Relaxed structures: Mo2Ru3Ni3

In Mo2Ru3Ni3, one Ru atom in 9 was replaced by Ag or Pt. All runs used one cell of 24 atoms, in which the atoms and the lattice relaxed.

Mo2Ru3Ni3 (P-6m2), relaxed in HSE06:
{"group": "P-6m2", "cell": {"a": 5.331, "c": 4.128}, "sites": [["Mo", "1a", 0, 0, 0], ["Mo", "1d", "1/3", "2/3", 0.5], ["Ni", "3k", 0.3326, 0.1663, 0.5], ["Ru", "3j", 0.5049, 0.0099, 0]]}

Ag substituting for Ru in Mo2Ru3Ni3 (P-6m2), 1 in 9, relaxed in r2SCAN:
24
Lattice="2.699 4.6088 -4.19 2.699 -4.6088 -4.19 -5.3962 0 -4.1889" pbc="T T T"
Ni 0.015 -1.525 -10.468
Ni 1.336 0.75 -10.454
Ru -1.317 -2.303 -8.393
Ru 1.32 -2.303 -8.365
Ru -2.69 0.042 -8.366
Ru 2.692 0.042 -8.393
Mo 5.324 0.046 -8.364
Mo 0.001 0.053 -8.379
Ru -1.399 2.288 -8.385
Mo -2.696 -1.615 -6.357
Ni -0.012 -1.525 -6.291
Mo 2.699 -1.545 -6.285
Ni -1.334 0.75 -6.304
Ni 1.374 0.768 -6.292
Ni 4.024 0.768 -6.278
Mo -0.001 2.994 -6.212
Ru -1.298 -2.321 -4.183
Ru 1.298 -2.318 -4.191
Ag -2.698 0.025 -4.189
Mo 0.075 0.046 -4.205
Ru 1.402 2.291 -4.189
Ni 0 -1.504 -2.095
Ni -1.324 0.743 -2.08
Ni 1.325 0.743 -2.109

Ag substituting for Ru in Mo2Ru3Ni3 (P-6m2), 1 in 9, relaxed in PBEsol:
24
Lattice="2.6834 4.5886 -4.1769 2.6834 -4.5886 -4.1769 -5.365 0 -4.1757" pbc="T T T"
Ni 0.014 -1.523 -10.435
Ni 1.332 0.752 -10.422
Ru -1.311 -2.294 -8.365
Mo 0.001 0.041 -8.353
Ru 2.677 0.041 -8.366
Ru -1.388 2.279 -8.359
Ru 1.313 -2.294 -8.341
Ru -2.674 0.041 -8.34
Mo 5.298 0.036 -8.338
Mo -2.68 -1.597 -6.333
Ni -0.011 -1.523 -6.271
Mo 2.684 -1.535 -6.265
Ni -1.329 0.752 -6.284
Ni 1.365 0.767 -6.272
Ni 4.002 0.767 -6.259
Mo -0.001 2.991 -6.196
Ru -1.293 -2.31 -4.17
Ru 1.293 -2.307 -4.178
Ag -2.682 0.024 -4.176
Mo 0.069 0.036 -4.192
Ru 1.391 2.281 -4.176
Ni 0 -1.501 -2.088
Ni -1.319 0.744 -2.074
Ni 1.319 0.744 -2.103

Ag substituting for Ru in Mo2Ru3Ni3 (P-6m2), 1 in 9, relaxed in HSE06:
24
Lattice="2.6948 4.5871 -4.158 2.6948 -4.5871 -4.158 -5.3872 0 -4.1564" pbc="T T T"
Ni 0.014 -1.512 -10.388
Ni 1.335 0.737 -10.37
Ru -1.319 -2.293 -8.328
Ru 1.322 -2.293 -8.302
Ru -2.689 0.035 -8.306
Ru 2.692 0.035 -8.323
Mo 0.002 0.093 -8.315
Ru -1.398 2.273 -8.321
Mo -2.687 -1.629 -6.314
Ni -1.331 0.737 -6.26
Ni -0.011 -1.512 -6.242
Mo 2.695 -1.548 -6.237
Ni 1.371 0.759 -6.245
Ni 4.02 0.759 -6.228
Mo -0.004 2.958 -6.158
Ru -1.293 -2.314 -4.151
Ru 1.295 -2.306 -4.153
Ag -2.693 0.021 -4.157
Mo 0.087 0.077 -4.17
Ru 1.401 2.281 -4.162
Mo 2.608 -4.51 -4.146
Ni 0 -1.494 -2.079
Ni -1.328 0.736 -2.06
Ni 1.329 0.736 -2.097

Pt substituting for Ru in Mo2Ru3Ni3 (P-6m2), 1 in 9, relaxed in r2SCAN:
24
Lattice="2.6861 4.6254 -4.1744 2.6861 -4.6254 -4.1744 -5.3725 0 -4.1746" pbc="T T T"
Ni 0.002 -1.535 -10.437
Ni 1.333 0.767 -10.429
Ru -1.309 -2.324 -8.352
Ru -2.68 0.047 -8.35
Ru -1.388 2.292 -8.353
Ru 1.309 -2.324 -8.346
Mo 0 0.017 -8.349
Ru 2.679 0.047 -8.348
Mo 5.329 0.017 -8.344
Mo -2.684 -1.577 -6.303
Ni -0.003 -1.535 -6.261
Mo 2.686 -1.54 -6.262
Ni -1.333 0.767 -6.268
Ni 1.344 0.771 -6.263
Ni 4.028 0.771 -6.26
Mo -0.002 3.049 -6.22
Ru -1.299 -2.333 -4.17
Ru 1.298 -2.332 -4.171
Pt -2.686 0.034 -4.175
Mo 0.044 0.017 -4.18
Ru 1.388 2.293 -4.178
Ni 0 -1.534 -2.087
Ni -1.327 0.761 -2.082
Ni 1.327 0.761 -2.093

Pt substituting for Ru in Mo2Ru3Ni3 (P-6m2), 1 in 9, relaxed in PBEsol:
24
Lattice="2.6723 4.6034 -4.1625 2.6723 -4.6034 -4.1625 -5.3448 0 -4.1625" pbc="T T T"
Ni 0.002 -1.53 -10.407
Ni 1.329 0.766 -10.4
Ru -1.304 -2.313 -8.328
Ru 1.303 -2.313 -8.322
Ru -2.666 0.044 -8.325
Mo 0 0.014 -8.325
Ru 2.666 0.044 -8.325
Mo 5.303 0.014 -8.319
Ru -1.38 2.282 -8.329
Mo -2.671 -1.566 -6.282
Ni -1.329 0.766 -6.25
Ni -0.003 -1.53 -6.243
Mo 2.672 -1.532 -6.244
Ni 1.34 0.769 -6.246
Ni 4.005 0.769 -6.242
Mo -0.002 3.038 -6.206
Ru -1.293 -2.321 -4.159
Ru 1.292 -2.321 -4.16
Pt -2.672 0.032 -4.163
Mo 0.041 0.014 -4.168
Ru 1.38 2.283 -4.165
Ni 0 -1.528 -2.081
Ni -1.323 0.76 -2.076
Ni 1.323 0.76 -2.086

Pt substituting for Ru in Mo2Ru3Ni3 (P-6m2), 1 in 9, relaxed in HSE06:
24
Lattice="2.6772 4.604 -4.143 2.6772 -4.604 -4.143 -5.3555 0 -4.1437" pbc="T T T"
Ni 0.001 -1.526 -10.36
Ni -1.336 0.765 -10.356
Ni 1.329 0.761 -10.347
Ru -1.309 -2.315 -8.289
Ru 1.308 -2.315 -8.284
Mo -0.001 0.03 -8.286
Ru 2.673 0.043 -8.278
Mo 5.305 0.028 -8.281
Ru -1.382 2.282 -8.295
Ru 1.381 2.282 -8.278
Mo -2.674 -1.576 -6.259
Ni -0.002 -1.526 -6.213
Mo 2.677 -1.534 -6.215
Ni -1.33 0.761 -6.226
Ni 1.334 0.765 -6.217
Mo -0.004 3.028 -6.171
Ru 2.681 0.043 -4.151
Ru 1.382 2.284 -4.153
Ru 1.295 -2.32 -4.133
Pt -2.678 0.032 -4.143
Mo 0.049 0.028 -4.148
Ni 0 -1.525 -2.072
Ni -1.32 0.754 -2.063
Ni 1.319 0.754 -2.08
